Relaxed structures: Cd2HgZn2S5

Films of Cd2HgZn2S5 with (11-20) faces were cut to different thicknesses. Each has the bulk's composition, and bare surfaces. Indices refer to the conventional cell of the ordered crystal (R3m). The in-plane lattice was held at the bulk's, and all atoms relaxed.

The (11-20) surface of Cd2HgZn2S5 (R3m), 4.0 Å film, relaxed in r2SCAN:
20
Lattice="16.7909 0.0056 0 -0.9572 6.8693 0 0 0 14.9878" pbc="T T F"
S 11.974 2.879 6.19
S 15.098 5.373 6.236
S 8.855 0.127 6.304
S 5.51 1.96 6.536
S 2.106 3.587 6.519
Cd 9.732 2.312 7.054
Zn 6.778 0.199 7.173
Cd -0.272 3.584 7.189
Hg 12.852 5.051 7.221
Zn 3.374 1.86 7.25
Zn 2.896 5.294 7.737
Cd 0.206 0.149 7.799
Hg 13.331 1.616 7.767
Zn 6.299 3.634 7.814
Cd 9.254 5.747 7.934
S 2.585 0.152 8.469
S 5.032 5.395 8.452
S 8.376 3.561 8.684
S 15.577 1.939 8.752
S 11.495 6.313 8.798

The (11-20) surface of Cd2HgZn2S5 (R3m), 4.0 Å film, relaxed in PBEsol:
20
Lattice="16.6381 0.0018 0 -0.95 6.8176 0 0 0 14.9878" pbc="T T F"
S 11.87 2.826 6.2
S 14.966 5.321 6.24
S 8.776 0.146 6.295
S 5.458 1.957 6.516
S 2.086 3.579 6.496
Cd 9.642 2.305 7.083
Zn 6.711 0.202 7.178
Cd -0.266 3.547 7.195
Hg 12.733 4.97 7.21
Zn 3.335 1.858 7.251
Zn 2.86 5.267 7.736
Cd 0.209 0.139 7.792
Hg 13.208 1.561 7.778
Zn 6.236 3.611 7.81
Cd 9.167 5.714 7.905
S 2.561 0.17 8.492
S 4.983 5.366 8.471
S 15.441 1.912 8.748
S 8.301 3.555 8.693
S 11.395 6.235 8.788

The (11-20) surface of Cd2HgZn2S5 (R3m), 6.0 Å film, relaxed in r2SCAN:
30
Lattice="16.7909 0.0056 0 -0.9572 6.8693 0 0 0 16.9756" pbc="T T F"
S 12.104 2.627 6.192
S 15.21 5.797 6.272
S 7.921 6.81 6.317
S 5.544 1.991 6.524
S 2.256 3.832 6.514
Cd 9.73 2.217 6.708
Hg 13.013 4.839 6.727
Cd -0.181 3.813 6.795
Zn 6.735 0.124 6.968
Zn 3.344 1.911 7.017
Cd 16.715 0.066 8.488
S 2.555 0.298 8.488
Hg 12.862 1.772 8.488
S 15.526 2.293 8.488
Zn 6.125 3.152 8.488
S 8.458 3.457 8.488
Zn 2.755 5.026 8.488
S 5.087 5.367 8.488
Cd 8.963 5.946 8.488
S 11.544 6.108 8.488
Zn 6.735 0.124 10.008
Zn 3.344 1.911 9.959
Cd -0.181 3.813 10.181
Hg 13.013 4.839 10.248
Cd 9.73 2.217 10.267
S 5.544 1.991 10.451
S 2.256 3.832 10.461
S 15.21 5.797 10.703
S 7.921 6.81 10.658
S 12.104 2.627 10.784

The (11-20) surface of Cd2HgZn2S5 (R3m), 6.0 Å film, relaxed in PBEsol:
30
Lattice="16.6381 0.0018 0 -0.95 6.8176 0 0 0 16.9756" pbc="T T F"
S 12.005 2.603 6.203
S 15.061 5.732 6.285
S 7.857 6.753 6.323
S 5.496 1.99 6.522
S 2.231 3.811 6.513
Cd 9.66 2.187 6.748
Cd -0.185 3.777 6.825
Hg 12.862 4.814 6.772
Zn 6.675 0.132 6.989
Zn 3.309 1.899 7.038
Cd 16.571 0.02 8.488
S 2.527 0.283 8.488
Hg 12.779 1.792 8.488
S 15.395 2.234 8.488
Zn 6.065 3.123 8.488
S 8.386 3.439 8.488
Zn 2.718 4.977 8.488
S 5.037 5.32 8.488
Cd 8.869 5.91 8.488
S 11.429 6.092 8.488
Zn 3.309 1.899 9.937
Zn 6.675 0.132 9.987
Cd 9.66 2.187 10.228
Cd -0.185 3.777 10.15
Hg 12.862 4.814 10.204
S 5.496 1.99 10.454
S 2.231 3.811 10.463
S 15.061 5.732 10.691
S 7.857 6.753 10.652
S 12.005 2.603 10.772

The (11-20) surface of Cd2HgZn2S5 (R3m), 8.0 Å film, relaxed in r2SCAN:
40
Lattice="16.7909 0.0056 0 -0.9572 6.8693 0 0 0 18.9633" pbc="T T F"
S 12.057 2.732 6.072
S 8.839 0.012 6.246
S 15.25 5.699 6.189
S 2.283 3.795 6.546
S 5.55 1.986 6.575
Cd 9.742 2.247 6.78
Hg 13.019 4.895 6.803
Cd -0.144 3.776 6.888
Zn 6.755 0.148 7.093
Zn 3.379 1.915 7.176
Hg 13.012 1.781 8.197
Cd 0.022 0.006 8.326
Cd 9.037 5.937 8.252
Zn 6.162 3.221 8.428
Zn 2.766 5.043 8.432
S 15.58 2.208 8.501
S 8.486 3.489 8.536
S 11.574 6.162 8.487
S 2.597 0.294 8.581
S 5.095 5.386 8.564
S 8.965 0.054 10.427
S 5.573 1.952 10.399
S 2.118 3.729 10.383
Zn 3.245 1.609 10.531
S 12.053 2.728 10.477
S 15.101 5.643 10.463
Zn 5.683 6.656 10.536
Cd -0.457 3.441 10.637
Cd 9.516 2.502 10.711
Hg 12.533 5.216 10.767
Zn 2.901 5.349 11.787
Zn 6.276 3.582 11.87
Cd 0.335 0.341 12.075
Hg 13.497 1.46 12.16
Cd 9.263 5.682 12.183
S 2.762 0.361 12.417
S 5.071 5.421 12.388
S 8.36 3.447 12.718
S 15.728 2.264 12.774
S 11.578 6.166 12.891

The (11-20) surface of Cd2HgZn2S5 (R3m), 8.0 Å film, relaxed in PBEsol:
40
Lattice="16.6381 0.0018 0 -0.95 6.8176 0 0 0 18.9633" pbc="T T F"
S 11.951 2.695 6.095
S 15.102 5.638 6.212
S 8.768 0.011 6.26
S 5.502 1.983 6.581
S 2.261 3.775 6.551
Cd 9.662 2.222 6.827
Hg 12.884 4.844 6.836
Cd -0.143 3.746 6.928
Zn 6.696 0.154 7.12
Zn 3.345 1.905 7.204
Hg 12.9 1.785 8.226
Cd 8.957 5.901 8.262
Cd -0.929 6.803 8.333
Zn 6.102 3.196 8.439
Zn 2.73 5.001 8.443
S 15.441 2.169 8.512
S 8.414 3.473 8.55
S 11.471 6.126 8.493
S 2.565 0.286 8.593
S 5.045 5.343 8.574
S 8.889 0.064 10.414
S 5.52 1.934 10.389
S 2.09 3.695 10.37
Zn 3.205 1.592 10.521
S 11.946 2.717 10.47
S 14.966 5.578 10.451
Zn 5.627 6.605 10.524
Cd -0.454 3.394 10.63
Cd 9.432 2.492 10.702
Hg 12.425 5.194 10.737
Zn 6.221 3.563 11.843
Zn 2.87 5.314 11.759
Cd 0.332 0.337 12.035
Hg 13.359 1.436 12.127
Cd 9.187 5.631 12.137
S 2.736 0.366 12.413
S 5.027 5.392 12.383
S 8.293 3.42 12.703
S 15.577 2.229 12.751
S 11.476 6.104 12.868
